Relaxed structures: Pd2SbTe3

One point defect at a time was put into Pd2SbTe3: Te-on-Pd antisite (next to 2 Sb and 4 Te); Pd-on-Sb antisite; Te interstitial. The perfect cell has 36 atoms. Its lattice was held, and the atoms relaxed.

Pd2SbTe3 (P-3), relaxed in PBEsol:
{"group": "P-3", "cell": {"a": 8.088, "c": 5.019}, "sites": [["Pd", "1a", 0, 0, 0], ["Pd", "3e", 0, 0.5, 0], ["Sb", "2d", "1/3", "2/3", 0.7208], ["Te", "6g", 0.1701, 0.3404, 0.2653]]}

A neutral Te-on-Pd antisite (next to 2 Sb and 4 Te) in Pd2SbTe3 (P-3), 36-atom cell, relaxed in r2SCAN:
36
Lattice="4.0788 -7.0647 5.1334 4.0788 7.0647 5.1334 -8.1576 0 5.1334" pbc="T T T"
Te -1.87 -1.313 3.652
Te 2.124 -1.209 3.768
Te -0.029 2.488 3.786
Pd 2.039 -3.532 5.133
Te -4.079 0 5.133
Pd 0.027 0.046 5.116
Pd 2.039 3.532 5.133
Pd -1.997 -3.528 5.156
Pd 4.052 7.019 5.15
Te 2.1 1.213 6.442
Te 1.954 -5.856 6.499
Te 0.029 -2.387 6.486
Te 4.108 4.577 6.481
Sb 4.069 -2.368 6.559
Te -6.288 1.313 6.615
Te -1.916 1.376 6.623
Sb -0.016 4.757 6.572
Sb -4.062 -2.598 6.735
Sb -0.017 -4.467 8.665
Sb -4.062 2.308 8.828
Sb 4.089 2.369 8.841
Te -2.162 5.689 8.777
Te -4.108 -4.678 8.914
Te -2.144 -1.246 8.882
Te 2.072 -1.183 8.95
Te 0.065 2.388 8.942
Te 6.058 -1.213 8.958
Pd -2.081 -3.537 10.244
Pd 2.015 -3.479 10.278
Pd -4.071 -0.01 10.262
Pd 0 0 10.267
Pd 4.071 0.01 10.272
Pd -2.015 3.479 10.256
Te -0.065 -2.388 11.592
Te -2.072 1.183 11.584
Te 2.144 1.246 11.652

A neutral Te-on-Pd antisite (next to 2 Sb and 4 Te) in Pd2SbTe3 (P-3), 36-atom cell, relaxed in PBEsol:
36
Lattice="4.0439 -7.0042 5.019 4.0439 7.0042 5.019 -8.0877 0 5.019" pbc="T T T"
Te -1.83 -1.293 3.544
Te 2.099 -1.188 3.661
Te -0.037 2.442 3.698
Pd -1.974 -3.492 5.036
Pd 2.022 -3.502 5.019
Te -4.044 0 5.019
Pd 0.029 0.045 5.003
Pd 2.022 3.502 5.019
Pd 4.015 6.959 5.035
Te 0.032 -2.332 6.345
Te 2.083 1.2 6.331
Te 4.081 4.562 6.34
Te 1.944 -5.816 6.377
Sb 4.027 -2.334 6.416
Sb -0.011 4.702 6.431
Te -6.258 1.293 6.494
Te -1.872 1.345 6.497
Sb -4.028 -2.58 6.559
Sb -0.016 -4.425 8.498
Sb -4.032 2.302 8.626
Sb 4.061 2.334 8.641
Te -2.171 5.66 8.56
Te -4.076 -4.672 8.712
Te -2.093 -1.217 8.678
Te 2.047 -1.179 8.723
Te 6.005 -1.2 8.726
Te 0.078 2.365 8.717
Pd -2.07 -3.512 10.021
Pd -4.031 -0.005 10.038
Pd 0 0 10.038
Pd 4.031 0.005 10.038
Pd -1.989 3.458 10.016
Pd 1.989 -3.458 10.06
Te -0.078 -2.365 11.359
Te -2.047 1.179 11.353
Te 2.093 1.217 11.398

A neutral Pd-on-Sb antisite in Pd2SbTe3 (P-3), 36-atom cell, relaxed in r2SCAN:
{"group": "R3", "cell": {"a": 14.129, "c": 15.4}, "sites": [["Pd", "3a", 0, 0, 0.4495], ["Pd", "9b", 0.0003, 0.3318, 0.6655], ["Pd", "9b", 0.0009, 0.8333, 0.0001], ["Pd", "9b", 0.1633, 0.1633, 0.3359], ["Pd", "9b", 0.1666, 0.6674, 0.3316], ["Sb", "3a", 0, 0, 0.0938], ["Sb", "3a", 0, 0, 0.7558], ["Sb", "9b", 0.0013, 0.6711, 0.2415], ["Te", "9b", 0.0002, 0.1605, 0.2504], ["Te", "9b", 0.0008, 0.5044, 0.4174], ["Te", "9b", 0.001, 0.1517, 0.5715], ["Te", "9b", 0.001, 0.5047, 0.0849], ["Te", "9b", 0.162, 0.8263, 0.0873], ["Te", "9b", 0.1633, 0.0012, 0.9143]]}

A neutral Pd-on-Sb antisite in Pd2SbTe3 (P-3), 36-atom cell, relaxed in PBEsol:
{"group": "R3", "cell": {"a": 14.008, "c": 15.057}, "sites": [["Pd", "3a", 0, 0, 0.4477], ["Pd", "9b", 0.0001, 0.3307, 0.6652], ["Pd", "9b", 0.0015, 0.8335, 0.9997], ["Pd", "9b", 0.1623, 0.1616, 0.3365], ["Pd", "9b", 0.1663, 0.6675, 0.3322], ["Sb", "3a", 0, 0, 0.0934], ["Sb", "3a", 0, 0, 0.7569], ["Sb", "9b", 0.0009, 0.6723, 0.2418], ["Te", "9b", 0.0003, 0.5037, 0.4193], ["Te", "9b", 0.0009, 0.162, 0.2487], ["Te", "9b", 0.001, 0.1522, 0.5701], ["Te", "9b", 0.0013, 0.5042, 0.0867], ["Te", "9b", 0.1644, 0.829, 0.0881], ["Te", "9b", 0.1647, 0.0017, 0.9123]]}

A neutral Te interstitial in Pd2SbTe3 (P-3), 36-atom cell, relaxed in r2SCAN:
{"group": "R3", "cell": {"a": 14.129, "c": 15.4}, "sites": [["Pd", "3a", 0, 0, 0.1505], ["Pd", "3a", 0, 0, 0.3322], ["Pd", "3a", 0, 0, 0.6606], ["Pd", "9b", 0.0048, 0.508, 0.3253], ["Pd", "9b", 0.1647, 0.3341, 0.3276], ["Pd", "9b", 0.1654, 0.3384, 0.991], ["Sb", "9b", 0.0017, 0.3376, 0.2322], ["Sb", "9b", 0.0076, 0.6699, 0.0862], ["Te", "3a", 0, 0, 0.974], ["Te", "9b", 0.0019, 0.1705, 0.7481], ["Te", "9b", 0.0021, 0.8078, 0.8936], ["Te", "9b", 0.0024, 0.1723, 0.416], ["Te", "9b", 0.0027, 0.8293, 0.2404], ["Te", "9b", 0.146, 0.4756, 0.7489], ["Te", "9b", 0.1661, 0.6715, 0.2388]]}

A neutral Te interstitial in Pd2SbTe3 (P-3), 36-atom cell, relaxed in PBEsol:
{"group": "R3", "cell": {"a": 14.008, "c": 15.057}, "sites": [["Pd", "3a", 0, 0, 0.1458], ["Pd", "3a", 0, 0, 0.3308], ["Pd", "3a", 0, 0, 0.6614], ["Pd", "9b", 0.005, 0.5087, 0.3262], ["Pd", "9b", 0.1645, 0.3382, 0.9908], ["Pd", "9b", 0.1651, 0.3343, 0.3281], ["Sb", "9b", 0.0027, 0.3395, 0.2333], ["Sb", "9b", 0.0098, 0.6721, 0.0852], ["Te", "3a", 0, 0, 0.969], ["Te", "9b", 0.0015, 0.1692, 0.7506], ["Te", "9b", 0.0021, 0.8067, 0.8928], ["Te", "9b", 0.0027, 0.8295, 0.2388], ["Te", "9b", 0.0028, 0.1707, 0.4171], ["Te", "9b", 0.1455, 0.4748, 0.7507], ["Te", "9b", 0.1677, 0.6716, 0.238]]}
